Computed properties of Pt4Au3Ag2Sn3 (P-3m1)

This crystal was modelled from Pd4Au3Ag2In3 (P-3m1; itself made from Pd2AuIn by substitution) by replacing In by Sn, then replacing Pd by Pt.

How was it computed?
The geometry is from PBEsol (VASP, 450 eV cutoff) under symmetry constraints. Values from the machine-learned potential MACE-MPA-0 follow a separate relaxation.

Computing times, on virtual CPUs of a shared Intel Xeon server
Method | k-points | One run
PBEsol (VASP) | 8×8×3 | 2.2 min on 2 CPUs
MACE-MPA-0 | n/a | under 1 s on 1 CPU
One run is the wall time to compute the 12-atom cell from scratch, at fixed geometry with those k-points, plus any analysis of its bands, orbitals and charges, which differs between methods.

A machine-learned potential finds that this structure, once disturbed, distorts and gains at least 27 meV per atom. The density of states is a broadened average over interpolated bands, and can be 20% or more from the value at the Fermi level itself.

Where are the atoms?
data_Pt4Au3Ag2Sn3
_symmetry_space_group_name_H-M 'P-3m1'
_symmetry_Int_Tables_number 164
_cell_length_a 4.586
_cell_length_b 4.586
_cell_length_c 11.464
_cell_angle_alpha 90
_cell_angle_beta 90
_cell_angle_gamma 120
loop_
_atom_site_label
_atom_site_fract_x
_atom_site_fract_y
_atom_site_fract_z
Pt1 0 0 0.2392
Pt2 0.6667 0.3333 0.4278
Ag1 0.3333 0.6667 0.0723
Sn1 0.6667 0.3333 0.1874
Sn2 0 0 0.5
Au1 0.3333 0.6667 0.3275
Au2 0 0 0

What does the calculation predict?
Formation energy (eV/atom): PBEsol gives −0.165, MACE-MPA-0 gives −0.173
Volume per atom (Å³): PBEsol gives 17.40, MACE-MPA-0 gives 18.46
Density of states within 0.4 eV of E_F (states/eV per atom): PBEsol gives 0.40

It has no band gap in PBEsol.

What is known of its stability?
At 0 K, MACE-MPA-0 finds almost no stiffness against one strain.